Cr5WOs2S8 (P1)

This crystal was derived from Mo3FeS4 (P-1) by replacing Mo by W, then replacing Fe by Os, then replacing 83.3% of the W by Cr in an ordered pattern.

How was it computed?
r2SCAN: meta-GGA DFT (our DFT code), gave the structure
PBEsol: plane-wave DFT (our DFT code), relaxed for itself

Computing times, on virtual CPUs of a shared AMD EPYC server
Method | k-points | One run
r2SCAN (our DFT code) | 5×5×5 | 3.4 min on 1 CPU
PBEsol (our DFT code) | 5×5×5 | 2.2 min on 1 CPU
r2SCAN+rVV10 (VASP) | 5×5×5 | not given
TASK (VASP) | 5×5×5 | not given
One run is the wall time to compute the 16-atom cell from scratch, at fixed geometry with those k-points, plus any analysis of its bands, orbitals and charges, which differs between methods.

The properties listed below are for a state with no moment on Cr. The formation energy's elemental references include the S8 molecule. The density of states is a broadened average over interpolated bands, and can be 20% or more from the value at the Fermi level itself.

Where are the atoms?
The crystal is triclinic (P1). Its primitive cell in POSCAR format:
Cr5WOs2S8
1.0
6.1187 -0.0986 -0.0088
-0.7324 6.1707 -0.1315
-0.139 -0.9437 6.0703
S Os Cr W
8 2 5 1
Direct
0.1502 0.6985 0.8863
0.8591 0.2935 0.0981
0.1998 0.1615 0.7326
0.8043 0.8495 0.2636
0.2578 0.6506 0.3837
0.7332 0.3463 0.6253
0.3582 0.1333 0.2281
0.6337 0.858 0.7728
0.0245 0.1872 0.4029
0.9683 0.8174 0.5963
0.2215 0.4035 0.0549
0.7839 0.5994 0.9428
0.4147 0.5264 0.7235
0.4578 0.7865 0.1048
0.5402 0.2128 0.8968
0.5928 0.4756 0.2874

What does the calculation predict?
Property | r2SCAN | PBEsol
Formation energy (eV/atom) | −0.341 | −0.465
Volume per atom (Å³) | 14.25 | 13.74
Bulk modulus (GPa) | 147 | 180
Density of states within 0.4 eV of E_F (states/eV per atom) | 0.46 | 0.46

It has no band gap in r2SCAN, and the states at the Fermi level are mainly Cr d and Os d. The hybrid HSE06 in our DFT code has no result, as its relaxation didn't settle in 14 steps. The hybrid HISS in our DFT code has no result, as its relaxation didn't settle in 14 steps.

What is known of its stability?
At 0 K, PBEsol finds no imaginary vibration at the zone centre. Its r2SCAN energy of mixing from W3OsS4 and Cr3OsS4 in the P-1 structure is +4 meV/atom.